Relaxed structures: GaAlPSb

In GaAlPSb, one Al atom in 7 was replaced by Mg or Zn. All runs used one cell of 28 atoms, in which the atoms and the lattice relaxed.

Mg substituting for Al in GaAlPSb (R3m), 1 in 7, relaxed in PBE (VASP):
{"group": "R3", "cell": {"a": 10.893, "c": 20.629}, "sites": [["Al", "9b", 0.0485, 0.236, 0.6586], ["Al", "9b", 0.1397, 0.7087, 0.9905], ["Ga", "3a", 0, 0, 0.5094], ["Ga", "9b", 0.0456, 0.2354, 0.1776], ["Ga", "9b", 0.1392, 0.7163, 0.5101], ["Mg", "3a", 0, 0, 0.9875], ["P", "3a", 0, 0, 0.6255], ["P", "9b", 0.0433, 0.238, 0.2931], ["P", "9b", 0.1323, 0.7173, 0.6247], ["Sb", "3a", 0, 0, 0.1243], ["Sb", "9b", 0.0481, 0.237, 0.791], ["Sb", "9b", 0.1457, 0.7181, 0.1221]]}

Zn substituting for Al in GaAlPSb (R3m), 1 in 7, relaxed in PBE (VASP):
{"group": "R3", "cell": {"a": 10.837, "c": 20.584}, "sites": [["Al", "9b", 0.0455, 0.8066, 0.6758], ["Al", "9b", 0.1446, 0.4278, 0.0085], ["Ga", "3a", 0, 0, 0.4905], ["Ga", "9b", 0.0485, 0.8079, 0.1558], ["Ga", "9b", 0.1447, 0.4324, 0.4897], ["P", "3a", 0, 0, 0.3746], ["P", "9b", 0.048, 0.808, 0.041], ["P", "9b", 0.1409, 0.4285, 0.374], ["Sb", "3a", 0, 0, 0.8791], ["Sb", "9b", 0.0499, 0.8105, 0.544], ["Sb", "9b", 0.1437, 0.4292, 0.8764], ["Zn", "3a", 0, 0, 0.0101]]}
